Computed properties of MgCd2Hg3O6 (Cm)

MgCd2Hg3O6 was modelled from MgCd2Zn3O6 (Cm; itself made from ZnO by substitution) by replacing Zn by Hg.

Method
We optimised the atoms and lattice with plane-wave PBEsol in Quantum ESPRESSO, keeping the symmetry. For comparison we relaxed it with the machine-learned potential SevenNet-l3i5.

Computing times, on virtual CPUs of a shared server
Method | k-points | One run
PBEsol (Quantum ESPRESSO) | 8×8×4 | 4.7 min on 8 CPUs
r2SCAN (VASP) | 8×8×4 | not given
SevenNet-l3i5 | n/a | under 1 s on 1 CPU
One run is the wall time to compute the 12-atom cell from scratch, at fixed geometry with those k-points, plus any analysis of its bands, orbitals and charges, which differs between methods.

Structure
Monoclinic, Cm (No. 8), with a = 12.939 Å, b = 3.553 Å, c = 8.572 Å, β = 102.4°
O 2a (0.4066, 0, 0.922), 2a (0.6697, 0, 0.954), 2a (0.0742, 0, 0.254), 2a (0.3508, 0, 0.310), 2a (0.7340, 0, 0.615), 2a (0.0352, 0, 0.667)
Mg 2a (0.6118, 0, 0.722)
Hg 2a (0.2698, 0, 0.054), 2a (0.9506, 0, 0.413), 2a (0.2172, 0, 0.450)
Cd 2a (0.5508, 0, 0.105), 2a (0.8901, 0, 0.774)

Mg has 4 O at 1.97 to 2.04 Å; Cd has 4 O at 2.17 to 2.26 Å; Hg has 4 O at 2.22 to 2.31 Å.

Properties
Formation energy (eV/atom): PBEsol gives −0.873, SevenNet-l3i5 gives −0.839
Volume per atom (Å³): PBEsol gives 16.04, SevenNet-l3i5 gives 16.90
Bulk modulus (GPa): SevenNet-l3i5 gives 83

It has no band gap in PBEsol.

Stability
At 0 K, SevenNet-l3i5 finds no imaginary vibration in a supercell of 48 atoms.